TiBiAlRuO6 (R3)

This crystal was derived from TiBiFe2O6 (R3; itself made from BiFeO3 by substitution) by replacing Fe by Ru, then replacing 50% of the Ru by Al in an ordered pattern.

How was it computed?
PBE: plane-wave DFT (Quantum ESPRESSO), gave the structure
MACE-MPA-0: machine-learned potential, relaxed for itself
r2SCAN: meta-GGA DFT (VASP), at the PBE geometry

Computing times, on virtual CPUs of a shared server
Method | k-points | One run
PBE (Quantum ESPRESSO) | 7×7×7 | 3.7 min on 8 CPUs
r2SCAN (VASP) | 7×7×7 | not given
MACE-MPA-0 | n/a | under 1 s on 1 CPU
One run is the wall time to compute the 10-atom cell from scratch, at fixed geometry with those k-points, plus any analysis of its bands, orbitals and charges, which differs between methods.

Spin-orbit coupling is left out of the properties listed below, though the crystal holds Bi.

Where are the atoms?
The crystal is trigonal (R3). Its primitive cell in POSCAR format:
TiBiAlRuO6
1.0
2.5702 1.4839 4.9966
-2.5702 1.4839 4.9966
0 -2.9678 4.9966
O Ti Al Ru Bi
6 1 1 1 1
Direct
0.126 0.8217 0.4475
0.8217 0.4475 0.126
0.4475 0.126 0.8217
0.5371 0.9293 0.3579
0.9293 0.3579 0.5371
0.3579 0.5371 0.9293
0.5125 0.5125 0.5125
0.2102 0.2102 0.2102
0.7101 0.7101 0.7101
0.0015 0.0015 0.0015

What does the calculation predict?
Band gap (eV): PBE gives 1.16, r2SCAN gives 1.59
Formation energy (eV/atom): PBE gives −1.892, MACE-MPA-0 gives −2.047
Volume per atom (Å³): PBE gives 11.43, MACE-MPA-0 gives 11.51
Bulk modulus (GPa): MACE-MPA-0 gives 165

In PBE the gap is nearly direct; the valence edge is mainly Ru d; the conduction edge is mainly Ru d and Ti d.

What is known of its stability?
At 0 K, MACE-MPA-0 finds no imaginary vibration in a supercell of 80 atoms. Its PBE energy of mixing from TiBiRu2O6 and TiBiAl2O6 in the R3 structure is −49 meV/atom.